Tl4HgVO5 (Cmcm)

The starting structure is that of Na4AuCoO5 (Cmcm), with Co replaced by V, Na replaced by Tl, and Au replaced by Hg.

Method
VASP relaxed the atoms and the lattice in PBE+U, with PBE PAW potentials (O, V_pv, Hg, Tl_d), a 520 eV cutoff, Gaussian smearing of 0.05 eV, U = 3.25 eV on V d and 4×4×2 k-points along the computed cell's own vectors. r2SCAN was run once at that geometry, with no U, from the same starting spins. The spins are collinear and spin–orbit coupling is left out, so no moment has an orbital part. An atom's moment is the part within a sphere round it, so the atoms' moments needn't add up to the cell's. In a test, such moments on V to Ni lay typically 0.2 to 0.4 μB from measured ordered moments. In a test, a search of spin orders like the one below ended with antiparallel spins for three in four known antiferromagnets, and with parallel ones for seven in eight ferromagnets.

Computing times, on virtual CPUs of a shared Intel Xeon server
Method | k-points | Work | Runs | Total CPU time
PBE+U (VASP) | 4×4×2 | 1 cell of 22 atoms, relaxed | 7 | 5.1 h
r2SCAN (VASP) | 4×4×2 | 1 cell of 22 atoms, fixed geometry | 1 | 89 min
A total includes any relaxation, mostly from another method's geometry, and further runs for band edges, spin states, other properties or references, whose cells and meshes can differ.

A machine-learned potential finds that the relaxed structure, once disturbed, distorts and gains about 99 meV per atom or more. The PBE+U formation energy is against the pure elements, each relaxed by the same method but with no U on V. It includes the fitted corrections of Wang et al. (2021) that the Materials Project uses: −0.687 eV for each O and −1.700 eV for each V. In a test on known compounds, such values lay typically 0.05 eV per atom from measured enthalpies, and over 0.18 in one case of ten. It doesn't show whether the crystal is stable against other compounds.

Structure
The crystal is orthorhombic (Cmcm). Its 22-atom cell in POSCAR format:
Tl4HgVO5
1.0
5.1025 -3.6857 0
5.1025 3.6857 0
0 0 11.3801
O V Hg Tl
10 2 2 8
Direct
0.7062 0.0299 0.6305
0.9701 0.2938 0.8695
0.0299 0.7062 0.3695
0.0299 0.7062 0.1305
0.4671 0.5329 0.25
0.5329 0.4671 0.75
0.2938 0.9701 0.3695
0.9701 0.2938 0.6305
0.2938 0.9701 0.1305
0.7062 0.0299 0.8695
0.2336 0.7664 0.25
0.7664 0.2336 0.75
0 0 0
0 0 0.5
0.9466 0.4047 0.25
0.5953 0.0534 0.25
0.6702 0.6702 0
0.6702 0.6702 0.5
0.3298 0.3298 0
0.0534 0.5953 0.75
0.3298 0.3298 0.5
0.4047 0.9466 0.75

Spin moments in μB, in the same order of atoms:
PBE+U: 0.04 0.04 −0.04 −0.04 −0.07 0.06 −0.04 0.04 −0.04 0.04 0.94 −0.93 0.00 0.00 0.00 0.00 0.00 0.00 0.00 0.00 0.00 0.00
r2SCAN: 0.05 0.05 −0.05 −0.05 −0.07 0.06 −0.05 0.05 −0.05 0.05 0.76 −0.75 0.00 0.00 0.00 0.00 0.00 0.00 0.00 0.00 0.00 0.00

Results
Net spin moment of the 22-atom cell: PBE+U gives 0.00 μB, r2SCAN gives 0.00 μB
Formation energy: PBE+U gives −1.179 eV/atom
Volume: PBE+U gives 19.46 Å³ per atom

In PBE+U the state given has antiparallel spins that cancel, and a gap at the computed k-points. Its spins started with sizes of 3 μB on V. The crystal was first relaxed from a start with parallel spins, and one other pattern of signs was then tried at that geometry. That lay 23 meV per atom of V below the first state, so it was relaxed in its turn and is the one given. The first had parallel spins, with a net moment of 2.00 μB for this cell. An order that wasn't tried may lie lower. The relaxation kept the symmetry of the atoms and their starting spins. Any distortions of under 0.02 Å were then averaged out.